Mg3Cu5 (C222)

The starting structure is that of Cu (Fm-3m), with 3/8 of the Cu replaced by Mg in one ordered arrangement.

PBEsol: plane-wave DFT (VASP), gave the structure
PET-MAD-S 1.6: machine-learned potential, relaxed for itself

Computing times, on virtual CPUs of a shared server
Method | k-points | One run
PBEsol (VASP) | 9×9×7 | 3 min on 1 CPU
SCAN (VASP) | 9×9×7 | 6.1 min on 6 CPUs
PET-MAD-S 1.6 | n/a | under 1 s on 1 CPU
One run is the wall time to compute the 8-atom cell from scratch, at fixed geometry with those k-points, plus any analysis of its bands, orbitals and charges, which differs between methods.

The density of states is a broadened average over interpolated bands, and can be 20% or more from the value at the Fermi level itself. The k-mesh alone can make changes of about 3% in the density of states, so its trend here is hardly resolved.

Formation energy (eV/atom): PBEsol gives −0.012, PET-MAD-S 1.6 gives −0.014
Volume per atom (Å³): PBEsol gives 13.88, PET-MAD-S 1.6 gives 14.00
Density of states at E_F (states/eV per atom): PBEsol gives 0.31

It has no band gap in PBEsol, and the states at the Fermi level are mainly Cu d and Cu p. The force field EAM disagrees on the volume per atom, giving 16.03 Å³.

At 0 K, PET-MAD-S 1.6 finds almost no stiffness against one strain.

The crystal is orthorhombic (C222). Its primitive cell in fractional coordinates:
a, b, c = 4.75, 4.75, 5.324 Å; α, β, γ = 90°, 90°, 112.45°
Mg 0 0 0
Mg 0.5 0 0.718
Mg 0 0.5 0.282
Cu 0 0 0.5
Cu 0 0.5 0.7672
Cu 0.5 0.5 0
Cu 0.5 0 0.2328
Cu 0.5 0.5 0.5